KMnTa2O7 (Pmc21)

The starting structure is that of CsBiNb2O7 (Pmc21), with Bi replaced by Mn, Cs replaced by K, and Nb replaced by Ta.

VASP relaxed the atoms and the lattice in PBE+U, with PBE PAW potentials (O, K_sv, Mn_pv, Ta_pv), a 520 eV cutoff, Gaussian smearing of 0.05 eV, U = 3.9 eV on Mn d and 2×5×4 k-points along the computed cell's own vectors. r2SCAN was run once at that geometry, with no U, from the same starting spins. The spins are collinear and spin–orbit coupling is left out, so no moment has an orbital part. An atom's moment is the part within a sphere round it, so the atoms' moments needn't add up to the cell's. In a test, such moments on V to Ni lay typically 0.2 to 0.4 μB from measured ordered moments. In a test, a search of spin orders like the one below ended with antiparallel spins for three in four known antiferromagnets, and with parallel ones for seven in eight ferromagnets.

Computing times, on virtual CPUs of a shared Intel Xeon server
Method | k-points | Work | Runs | Total CPU time
PBE+U (VASP) | 2×5×4 | 1 cell of 22 atoms, relaxed | 4 | 90 min
r2SCAN (VASP) | 2×5×4 | 1 cell of 22 atoms, fixed geometry | 1 | 55 min
A total includes any relaxation, mostly from another method's geometry, and further runs for band edges, spin states, other properties or references, whose cells and meshes can differ.

A machine-learned potential finds that the relaxed structure, once disturbed, distorts and gains about 26 meV per atom or more. The PBE+U formation energy is against the pure elements, each relaxed by the same method but with no U on Mn. It includes the fitted corrections of Wang et al. (2021) that the Materials Project uses: −0.687 eV for each O and −1.668 eV for each Mn. In a test on known compounds, such values lay typically 0.05 eV per atom from measured enthalpies, and over 0.18 in one case of ten. It doesn't show whether the crystal is stable against other compounds.

The crystal is orthorhombic, Pmc21 (No. 26), with a = 11.060 Å, b = 5.094 Å, c = 5.336 Å. These and the sites are of the conventional cell, and the computed one has 22 atoms.

Element | Site | Position | Spin moment in PBE+U (μB) | Spin moment in r2SCAN (μB)
O | 4c | 0.2087, 0.4163, 0.0932 | 0.01 | 0.02
O | 4c | 0.1215, 0.0551, 0.4697 | −0.01 | 0.02
O | 4c | 0.3599, 0.1648, 0.7256 | 0.00 | 0.00
O | 2a | 0, 0.5977, 0.3395 | −0.18 | −0.12
K | 2b | 1/2, 0.2552, 0.2304 | 0.00 | 0.00
Mn | 2a | 0, 0.2510, 0.1914 | 4.07 | 3.90
Ta | 4c | 0.2037, 0.2479, 0.7595 | 0.01 | 0.01

Net spin moment of the 22-atom cell: PBE+U gives 8.00 μB, r2SCAN gives 8.00 μB
Formation energy: PBE+U gives −2.824 eV/atom
Volume: PBE+U gives 13.67 Å³ per atom

In PBE+U the state given has parallel spins, and a gap at the computed k-points. Its spins started with sizes of 5 μB on Mn. The crystal was first relaxed from a start with parallel spins, and one other pattern of signs was then tried at that geometry. The first state is the one given. The other had antiparallel spins that cancel, and lay 72 meV per atom of Mn above it. An order that wasn't tried may lie lower. The relaxation kept the symmetry of the atoms and their starting spins. Any distortions of under 0.02 Å were then averaged out.